Relaxed structures from a DFT study of Hf on Si's site in SiO2 (P3221)

They can include metastable forms and reference structures, such as a clean host or a free molecule. Learned potentials proposed many of the starting structures, and made any amorphous part.

A periodic cell (48 O and 24 Si atoms), relaxed in DD-RSH-CAM:
72
Lattice="-4.9196 -8.521 0 -9.8392 0 0 0 0 -10.8317" pbc="T T T"
Si -13.464 -6.32 -10.827
Si -8.539 -6.309 -10.829
Si -6.069 -2.065 -10.819
O -9.561 -1.826 -10.164
O -7.131 -6.052 -10.136
O -12.053 -6.044 -10.146
O -4.653 -1.799 -10.144
O -9.592 -6.74 -9.714
O -4.669 -6.749 -9.707
O -7.105 -2.508 -9.693
O -2.187 -2.484 -9.701
Si -11.003 -6.475 -9.028
Si -6.081 -6.487 -9.022
Si -8.525 -2.243 -9.026
Si -3.605 -2.232 -9.025
O -11.489 -7.81 -8.317
O -6.563 -7.825 -8.307
O -9.009 -3.569 -8.298
O -4.084 -3.573 -8.319
O -8.413 -1.072 -7.953
O -10.886 -5.316 -7.944
O -5.952 -5.327 -7.937
O -3.493 -1.08 -7.933
Si -12.416 -8.513 -7.234
Si -7.503 -8.511 -7.221
Si -5.02 -4.256 -7.224
Si -9.959 -4.246 -7.215
O -13.351 -7.444 -6.522
O -8.432 -7.418 -6.538
O -10.879 -3.15 -6.525
O -5.934 -3.167 -6.52
O -9.072 -4.954 -6.1
O -4.114 -4.958 -6.12
O -6.573 -0.687 -6.137
O -1.69 -0.676 -6.1
Si -8.585 -6.301 -5.414
Si -3.658 -6.308 -5.415
Si -6.112 -2.029 -5.425
Si -1.21 -2.026 -5.411
O -12.106 -6.07 -4.688
O -7.192 -6.045 -4.692
O -9.668 -1.767 -4.675
O -4.745 -1.767 -4.652
O -7.205 -2.498 -4.365
O -9.644 -6.781 -4.329
O -4.733 -6.761 -4.335
O -2.278 -2.507 -4.328
Si -11.032 -6.517 -3.602
Si -6.124 -6.514 -3.61
Si -8.581 -2.242 -3.615
Si -3.663 -2.25 -3.591
O -11.494 -7.855 -2.881
O -6.591 -7.867 -2.913
O -9.044 -3.589 -2.909
O -4.135 -3.607 -2.911
O -10.88 -5.367 -2.512
O -5.976 -5.385 -2.496
O -8.412 -1.115 -2.503
O -3.495 -1.132 -2.472
Si -9.958 -4.285 -1.807
Si -5.043 -4.3 -1.802
Si -7.491 -0.038 -1.788
Si -2.568 -0.033 -1.79
O -13.335 -7.486 -1.07
O -8.405 -7.466 -1.083
O -10.889 -3.207 -1.098
O -5.952 -3.217 -1.077
O -9.028 -4.976 -0.713
O -4.107 -4.993 -0.72
O -6.565 -0.733 -0.696
O -1.628 -0.715 -0.7
Si -10.988 -2.059 0.001

A periodic cell (1 Hf, 48 O and 23 Si atoms, charge +2), relaxed in HSE06:
72
Lattice="-4.9196 -8.521 0 -9.8392 0 0 0 0 -10.8317" pbc="T T T"
Si -10.812 -2.071 -10.597
O -11.916 -5.649 -10.256
O -4.662 -1.758 -10.201
O -7.122 -6.193 -10.15
O -9.636 -6.868 -9.743
O -7.06 -2.668 -9.749
O -4.483 -6.578 -9.646
O -2.172 -2.494 -9.627
O -9.524 -1.573 -9.534
Si -11.071 -6.483 -9.141
Si -5.999 -6.247 -9.068
Si -3.602 -2.033 -9.028
Si -8.36 -2.579 -8.879
O -12.018 -7.749 -8.804
O -8.999 -3.933 -8.392
O -6.098 -7.637 -8.174
O -3.341 -0.65 -8.242
Hf -13.743 -8.199 -8.135
O -5.898 -5.022 -8.081
O -4.124 -3.131 -7.989
O -10.879 -5.611 -7.797
O -8.053 -1.574 -7.497
Si -7.282 -8.407 -7.25
Si -9.934 -4.485 -7.155
Si -4.951 -4.157 -7.078
O -6.745 -1.215 -6.982
O -10.772 -3.283 -6.528
O -13.571 -7.529 -6.393
O -8.186 -7.427 -6.399
O -1.356 -0.79 -6.395
O -3.934 -5.017 -6.204
O -6.011 -3.499 -6.075
O -8.943 -4.995 -6.016
Si -6.426 -2.067 -5.513
Si -1.394 -2.147 -5.496
Si -13.382 -6.311 -5.336
Si -8.38 -6.29 -5.263
O -2.891 -2.439 -5.015
O -11.869 -6.148 -4.821
O -6.935 -5.989 -4.651
O -7.789 -2.1 -4.72
O -5.229 -1.46 -4.616
O -10.311 -1.905 -4.211
O -9.41 -6.741 -4.112
O -4.48 -6.611 -4.062
Si -3.954 -2.16 -3.84
Si -10.901 -6.441 -3.561
Si -5.972 -6.491 -3.466
Si -8.862 -2.085 -3.531
O -4.373 -3.576 -3.18
O -6.479 -7.894 -2.881
O -11.387 -7.762 -2.781
O -8.849 -3.502 -2.777
O -3.309 -1.285 -2.655
O -10.906 -5.152 -2.559
O -8.537 -0.895 -2.499
O -6.007 -5.416 -2.271
Si -5.119 -4.149 -1.87
Si -12.459 -8.391 -1.769
Si -2.409 -0.234 -1.832
Si -9.765 -4.329 -1.75
O -6.037 -2.974 -1.279
O -13.339 -7.194 -1.122
O -8.835 -5.352 -0.967
O -8.35 -7.896 -0.94
O -1.361 -0.879 -0.755
O -4.125 -4.643 -0.674
O -10.325 -3.323 -0.611
O -6.768 -0.6 -0.546
Si -3.499 -5.988 -0.078
Si -8.523 -6.594 -0.038
Si -6.101 -1.966 -0.041

A periodic cell (48 O and 24 Si atoms), relaxed in HSE06:
72
Lattice="-4.9196 -8.521 0 -9.8392 0 0 0 0 -10.8317" pbc="T T T"
Si -6.069 -2.015 -10.828
O -12.013 -6.031 -10.215
O -7.09 -6.016 -10.174
O -9.506 -1.777 -10.215
O -4.601 -1.789 -10.212
O -4.627 -6.767 -9.683
O -9.553 -6.749 -9.683
O -2.132 -2.479 -9.677
O -7.055 -2.489 -9.642
Si -11.008 -6.502 -9.043
Si -6.07 -6.501 -9.024
Si -8.524 -2.252 -9.029
Si -3.592 -2.254 -9.044
O -11.526 -7.872 -8.379
O -6.585 -7.868 -8.352
O -9.044 -3.621 -8.368
O -4.08 -3.64 -8.385
O -10.943 -5.366 -7.901
O -5.981 -5.362 -7.887
O -8.483 -1.112 -7.888
O -3.544 -1.117 -7.905
Si -12.471 -8.496 -7.233
Si -7.546 -8.506 -7.225
Si -10.001 -4.247 -7.232
Si -5.033 -4.241 -7.235
O -13.408 -7.358 -6.59
O -8.506 -7.381 -6.591
O -10.93 -3.106 -6.586
O -5.944 -3.07 -6.614
O -9.089 -4.89 -6.069
O -4.137 -4.865 -6.051
O -6.637 -0.609 -6.067
O -1.717 -0.619 -6.058
Si -8.564 -6.266 -5.426
Si -3.632 -6.254 -5.415
Si -6.109 -1.99 -5.435
Si -1.207 -2.003 -5.417
O -12.017 -6.034 -4.766
O -7.103 -6.037 -4.796
O -9.616 -1.749 -4.73
O -4.709 -1.686 -4.689
O -9.557 -6.759 -4.256
O -4.642 -6.748 -4.261
O -7.152 -2.554 -4.339
O -2.248 -2.524 -4.31
Si -11.011 -6.531 -3.607
Si -6.103 -6.519 -3.628
Si -8.564 -2.285 -3.632
Si -3.664 -2.249 -3.603
O -11.521 -7.917 -2.97
O -6.606 -7.9 -2.979
O -9.088 -3.666 -2.994
O -4.182 -3.633 -2.97
O -6.051 -5.394 -2.474
O -8.432 -1.188 -2.459
O -10.943 -5.421 -2.44
O -3.522 -1.159 -2.428
Si -9.999 -4.28 -1.815
Si -5.104 -4.275 -1.815
Si -7.525 -0.03 -1.81
Si -2.591 -0.011 -1.803
O -13.394 -7.421 -1.166
O -10.918 -3.137 -1.158
O -8.447 -7.405 -1.142
O -6.03 -3.144 -1.144
O -9.046 -4.897 -0.673
O -4.157 -4.918 -0.683
O -1.63 -0.625 -0.667
O -6.591 -0.635 -0.643
Si -8.535 -6.268 -0.003
Si -3.629 -6.286 -0.022
Si -10.969 -2.006 -0.015

A periodic cell (1 Hf, 48 O and 23 Si atoms, charge +2), relaxed in DD-RSH-CAM:
72
Lattice="-4.9196 -8.521 0 -9.8392 0 0 0 0 -10.8317" pbc="T T T"
Si -10.822 -2.115 -10.622
O -11.988 -5.691 -10.277
O -4.725 -1.736 -10.104
O -7.176 -6.194 -10.033
O -9.693 -6.827 -9.805
O -7.133 -2.623 -9.766
O -4.524 -6.635 -9.668
O -2.221 -2.495 -9.707
O -9.581 -1.586 -9.542
Si -11.104 -6.462 -9.178
Si -5.991 -6.252 -9.043
Si -3.589 -2.012 -9.03
Si -8.409 -2.543 -8.885
O -12.026 -7.713 -8.782
O -9.02 -3.867 -8.344
O -3.23 -0.644 -8.29
Hf -13.737 -8.159 -8.099
O -6.073 -7.587 -8.094
O -5.78 -4.994 -8.147
O -4.067 -3.077 -7.952
O -10.892 -5.552 -7.884
O -8.071 -1.54 -7.526
Si -7.229 -8.438 -7.242
Si -9.95 -4.493 -7.169
Si -4.902 -4.132 -7.111
O -6.798 -1.26 -6.974
O -13.524 -7.495 -6.371
O -10.774 -3.357 -6.439
O -1.309 -0.863 -6.447
O -8.146 -7.539 -6.344
O -3.932 -5.005 -6.225
O -8.96 -5.123 -6.119
O -5.985 -3.502 -6.144
Si -1.364 -2.165 -5.484
Si -6.438 -2.124 -5.53
Si -8.439 -6.365 -5.29
Si -13.416 -6.273 -5.328
O -2.851 -2.368 -4.973
O -11.961 -6.095 -4.719
O -7.774 -2.224 -4.733
O -7.063 -6.028 -4.596
O -5.248 -1.54 -4.633
O -9.519 -6.772 -4.201
O -10.252 -1.905 -4.241
O -4.589 -6.569 -4.14
Si -3.939 -2.105 -3.837
Si -6.027 -6.45 -3.47
Si -10.927 -6.405 -3.543
Si -8.829 -2.095 -3.55
O -4.285 -3.483 -3.097
O -6.452 -7.816 -2.779
O -11.393 -7.681 -2.717
O -8.839 -3.437 -2.702
O -3.351 -1.13 -2.72
O -10.813 -5.125 -2.571
O -8.447 -0.877 -2.601
O -6.003 -5.306 -2.371
Si -5.083 -4.125 -1.871
Si -12.441 -8.403 -1.776
Si -2.397 -0.217 -1.822
Si -9.709 -4.331 -1.718
O -5.962 -2.99 -1.202
O -13.358 -7.28 -1.09
O -8.787 -5.388 -0.99
O -8.252 -7.907 -0.838
O -1.371 -1 -0.846
O -4.158 -4.75 -0.711
O -6.758 -0.64 -0.591
O -10.276 -3.387 -0.547
Si -3.546 -6.062 -0.087
Si -8.513 -6.587 -0.012
Si -6.113 -1.967 -0.009
